Relaxed structures: Ti4SbN2S

Films of Ti4SbN2S with (11-20) faces were cut to different thicknesses. Each has the bulk's composition, and bare surfaces. Indices refer to the conventional cell of the ordered crystal (P-6m2). The in-plane lattice was held at the bulk's, and all atoms relaxed.

Ti4SbN2S (P-6m2), relaxed in PBEsol:
{"group": "P-6m2", "cell": {"a": 3.18, "c": 11.823}, "sites": [["N", "2h", "1/3", "2/3", 0.2687], ["S", "1b", 0, 0, 0.5], ["Sb", "1e", "2/3", "1/3", 0], ["Ti", "2g", 0, 0, 0.1836], ["Ti", "2i", "2/3", "1/3", 0.3578]]}

Ti4SbN2S (P-6m2), relaxed in r2SCAN+D3(BJ):
{"group": "P-6m2", "cell": {"a": 3.206, "c": 11.753}, "sites": [["N", "2h", "1/3", "2/3", 0.2681], ["S", "1b", 0, 0, 0.5], ["Sb", "1e", "2/3", "1/3", 0], ["Ti", "2g", 0, 0, 0.1821], ["Ti", "2i", "2/3", "1/3", 0.3563]]}

The (11-20) surface of Ti4SbN2S (P-6m2), 4.8 Å film, relaxed in r2SCAN:
24
Lattice="11.8158 0 0 0 5.5865 0 0 0 16.1783" pbc="T T F"
Sb 0 2.346 6.004
S 5.908 1.149 6.189
Ti 2.257 0.806 6.597
Ti 9.559 0.806 6.597
Ti 4.187 2.929 6.693
Ti 7.629 2.929 6.693
N 3.15 4.641 6.663
N 8.666 4.641 6.663
Sb 0 0.087 8.089
Ti 4.36 0.094 8.089
Ti 7.455 0.094 8.089
N 3.118 1.909 8.089
N 8.698 1.909 8.089
Ti 1.947 3.752 8.089
S 5.908 3.775 8.089
Ti 9.869 3.752 8.089
Ti 4.187 2.929 9.485
Ti 7.629 2.929 9.485
N 3.15 4.641 9.515
N 8.666 4.641 9.515
Ti 2.257 0.806 9.581
Ti 9.559 0.806 9.581
S 5.908 1.149 9.99
Sb 0 2.346 10.175

The (11-20) surface of Ti4SbN2S (P-6m2), 4.8 Å film, relaxed in PBEsol:
24
Lattice="11.8231 0 0 0 5.5077 0 0 0 16.1783" pbc="T T F"
Sb 0 2.366 6.089
S 5.912 1.118 6.225
Ti 2.248 0.79 6.624
Ti 9.575 0.79 6.624
Ti 4.2 2.888 6.703
Ti 7.623 2.888 6.703
N 3.16 4.582 6.663
N 8.663 4.582 6.663
Sb 0 0.072 8.089
Ti 4.372 0.095 8.089
Ti 7.451 0.095 8.089
N 3.14 1.874 8.089
N 8.683 1.874 8.089
Ti 1.965 3.672 8.089
S 5.912 3.717 8.089
Ti 9.858 3.672 8.089
Ti 4.2 2.888 9.475
Ti 7.623 2.888 9.475
N 3.16 4.582 9.515
N 8.663 4.582 9.515
Ti 2.248 0.79 9.555
Ti 9.575 0.79 9.555
S 5.912 1.118 9.954
Sb 0 2.366 10.089

The (11-20) surface of Ti4SbN2S (P-6m2), 4.8 Å film, relaxed in r2SCAN+D3(BJ):
24
Lattice="11.7502 0 0 0 5.5533 0 0 0 16.1783" pbc="T T F"
Sb 0 2.364 5.998
S 5.875 1.128 6.181
Ti 2.235 0.805 6.593
Ti 9.515 0.805 6.593
Ti 4.165 2.907 6.689
Ti 7.585 2.907 6.689
N 3.126 4.612 6.662
N 8.624 4.612 6.662
Sb 0 0.096 8.089
Ti 4.333 0.091 8.089
Ti 7.417 0.091 8.089
N 3.099 1.895 8.089
N 8.651 1.895 8.089
Ti 1.925 3.719 8.089
S 5.875 3.745 8.089
Ti 9.826 3.719 8.089
Ti 4.165 2.907 9.49
Ti 7.585 2.907 9.49
N 3.126 4.612 9.516
N 8.624 4.612 9.516
Ti 2.235 0.805 9.585
Ti 9.515 0.805 9.585
S 5.875 1.128 9.997
Sb 0 2.364 10.18

The (11-20) surface of Ti4SbN2S (P-6m2), 6.4 Å film, relaxed in r2SCAN:
32
Lattice="11.8158 0 0 0 5.5865 0 0 0 17.7675" pbc="T T F"
Sb 0 2.373 6.048
S 5.908 1.193 6.113
Ti 2.287 0.803 6.586
Ti 9.528 0.803 6.586
Ti 4.195 2.909 6.702
Ti 7.62 2.909 6.702
N 3.184 4.639 6.654
N 8.632 4.639 6.654
Sb 0 0.035 7.931
N 3.124 1.868 8.107
N 8.692 1.868 8.107
Ti 2.036 3.736 8.083
Ti 9.779 3.736 8.083
S 5.908 3.797 8.103
Ti 4.264 0.036 8.153
Ti 7.551 0.036 8.153
Ti 4.264 2.829 9.614
Ti 7.551 2.829 9.614
Ti 2.036 0.943 9.684
Ti 9.779 0.943 9.684
S 5.908 1.004 9.664
N 3.124 4.662 9.661
N 8.692 4.662 9.661
Sb 0 2.829 9.836
Ti 4.195 0.116 11.066
Ti 7.62 0.116 11.066
N 3.184 1.846 11.114
N 8.632 1.846 11.114
Ti 2.287 3.597 11.182
Ti 9.528 3.597 11.182
S 5.908 3.986 11.655
Sb 0 5.166 11.72

The (11-20) surface of Ti4SbN2S (P-6m2), 6.4 Å film, relaxed in PBEsol:
32
Lattice="11.8231 0 0 0 5.5077 0 0 0 17.7675" pbc="T T F"
S 5.912 1.13 6.205
Sb 0 2.417 6.151
Ti 2.261 0.788 6.63
Ti 9.562 0.788 6.63
Ti 4.216 2.865 6.739
Ti 7.607 2.865 6.739
N 3.188 4.578 6.666
N 8.635 4.578 6.666
Sb 0 0.013 7.954
Ti 4.287 0.049 8.14
Ti 7.536 0.049 8.14
N 3.135 1.843 8.12
N 8.688 1.843 8.12
Ti 2.057 3.668 8.094
S 5.912 3.743 8.112
Ti 9.767 3.668 8.094
Ti 4.287 2.802 9.628
Ti 7.536 2.802 9.628
N 3.135 4.597 9.648
N 8.688 4.597 9.648
Ti 2.057 0.914 9.673
Ti 9.767 0.914 9.673
S 5.912 0.989 9.655
Sb 0 2.767 9.813
Ti 4.216 0.111 11.028
Ti 7.607 0.111 11.028
N 3.188 1.824 11.102
N 8.635 1.824 11.102
Ti 2.261 3.542 11.137
Ti 9.562 3.542 11.137
S 5.912 3.884 11.563
Sb 0 5.17 11.617

The (11-20) surface of Ti4SbN2S (P-6m2), 6.4 Å film, relaxed in r2SCAN+D3(BJ):
32
Lattice="11.7502 0 0 0 5.5533 0 0 0 17.7675" pbc="T T F"
S 5.875 1.165 6.117
Sb 0 2.388 6.054
Ti 2.27 0.805 6.582
Ti 9.481 0.805 6.582
Ti 4.174 2.888 6.697
Ti 7.577 2.888 6.697
N 3.164 4.611 6.65
N 8.586 4.611 6.65
Sb 0 0.041 7.931
Ti 4.244 0.034 8.149
Ti 7.506 0.034 8.149
N 3.105 1.857 8.109
N 8.645 1.857 8.109
Ti 2.02 3.71 8.084
Ti 9.731 3.71 8.084
S 5.875 3.766 8.104
Ti 4.244 2.811 9.618
Ti 7.506 2.811 9.618
Ti 2.02 0.933 9.684
Ti 9.731 0.933 9.684
S 5.875 0.99 9.664
N 3.105 4.634 9.658
N 8.645 4.634 9.658
Sb 0 2.817 9.836
Ti 4.174 0.111 11.071
Ti 7.577 0.111 11.071
N 3.164 1.834 11.117
N 8.586 1.834 11.117
Ti 2.27 3.582 11.185
Ti 9.481 3.582 11.185
S 5.875 3.942 11.651
Sb 0 5.165 11.714

The (11-20) surface of Ti4SbN2S (P-6m2), 7.9 Å film, relaxed in r2SCAN:
40
Lattice="11.8158 0 0 0 5.5865 0 0 0 19.3567" pbc="T T F"
Sb 0 2.325 5.97
S 5.908 1.148 6.153
Ti 2.295 0.785 6.563
Ti 9.521 0.785 6.563
N 3.197 4.63 6.647
N 8.619 4.63 6.647
Ti 4.207 2.895 6.71
Ti 7.609 2.895 6.71
Sb 0 0.024 7.908
Ti 4.271 0.054 8.126
Ti 7.544 0.054 8.126
N 3.138 1.893 8.105
N 8.677 1.893 8.105
Ti 2.045 3.734 8.081
Ti 9.771 3.734 8.081
S 5.908 3.785 8.095
Ti 2.13 0.957 9.678
S 5.908 1.029 9.678
Ti 9.686 0.957 9.678
Sb 0 2.781 9.678
Ti 4.204 2.838 9.678
Ti 7.612 2.838 9.678
N 3.109 4.661 9.678
N 8.707 4.661 9.678
Ti 4.271 0.054 11.231
Ti 7.544 0.054 11.231
N 3.138 1.893 11.252
N 8.677 1.893 11.252
Ti 2.045 3.734 11.275
Ti 9.771 3.734 11.275
S 5.908 3.785 11.262
Sb 0 0.024 11.449
Ti 4.207 2.895 12.647
Ti 7.609 2.895 12.647
N 3.197 4.63 12.71
N 8.619 4.63 12.71
Ti 2.295 0.785 12.793
Ti 9.521 0.785 12.793
S 5.908 1.148 13.203
Sb 0 2.325 13.386

The (11-20) surface of Ti4SbN2S (P-6m2), 7.9 Å film, relaxed in PBEsol:
40
Lattice="11.8231 0 0 0 5.5077 0 0 0 19.3567" pbc="T T F"
Sb 0 2.379 6.086
S 5.912 1.101 6.232
Ti 2.269 0.773 6.616
Ti 9.554 0.773 6.616
N 3.201 4.573 6.669
N 8.622 4.573 6.669
Ti 4.228 2.855 6.753
Ti 7.595 2.855 6.753
Sb 0 0.001 7.937
Ti 4.289 0.055 8.136
Ti 7.534 0.055 8.136
N 3.145 1.856 8.124
N 8.678 1.856 8.124
Ti 2.062 3.67 8.103
S 5.912 3.73 8.12
Ti 9.761 3.67 8.103
Ti 2.139 0.934 9.678
Ti 9.684 0.934 9.678
S 5.912 1.014 9.678
Sb 0 2.732 9.678
Ti 4.218 2.795 9.678
Ti 7.605 2.795 9.678
N 3.124 4.601 9.678
N 8.699 4.601 9.678
Ti 4.289 0.055 11.221
Ti 7.534 0.055 11.221
N 3.145 1.856 11.232
N 8.678 1.856 11.232
S 5.912 3.73 11.237
Ti 2.062 3.67 11.253
Ti 9.761 3.67 11.253
Sb 0 0.001 11.42
Ti 4.228 2.855 12.604
Ti 7.595 2.855 12.604
Ti 2.269 0.773 12.74
Ti 9.554 0.773 12.74
N 3.201 4.573 12.687
N 8.622 4.573 12.687
S 5.912 1.101 13.125
Sb 0 2.379 13.27

The (11-20) surface of Ti4SbN2S (P-6m2), 7.9 Å film, relaxed in r2SCAN+D3(BJ):
40
Lattice="11.7502 0 0 0 5.5533 0 0 0 19.3567" pbc="T T F"
Sb 0 2.35 5.99
S 5.875 1.124 6.158
Ti 2.274 0.787 6.565
Ti 9.476 0.787 6.565
N 3.176 4.604 6.643
N 8.574 4.604 6.643
Ti 4.185 2.876 6.707
Ti 7.565 2.876 6.707
Sb 0 0.029 7.92
Ti 4.25 0.05 8.125
Ti 7.5 0.05 8.125
N 3.121 1.878 8.107
N 8.629 1.878 8.107
Ti 2.029 3.708 8.081
Ti 9.721 3.708 8.081
S 5.875 3.754 8.1
Ti 2.114 0.948 9.678
Ti 9.636 0.948 9.678
S 5.875 1.016 9.678
Sb 0 2.767 9.678
Ti 4.183 2.818 9.678
Ti 7.568 2.818 9.678
N 3.091 4.632 9.678
N 8.659 4.632 9.678
Ti 4.25 0.05 11.232
Ti 7.5 0.05 11.232
N 3.121 1.878 11.249
N 8.629 1.878 11.249
Ti 2.029 3.708 11.276
Ti 9.721 3.708 11.276
S 5.875 3.754 11.257
Sb 0 0.029 11.437
Ti 4.185 2.876 12.65
Ti 7.565 2.876 12.65
N 3.176 4.604 12.713
N 8.574 4.604 12.713
Ti 2.274 0.787 12.792
Ti 9.476 0.787 12.792
S 5.875 1.124 13.199
Sb 0 2.35 13.367
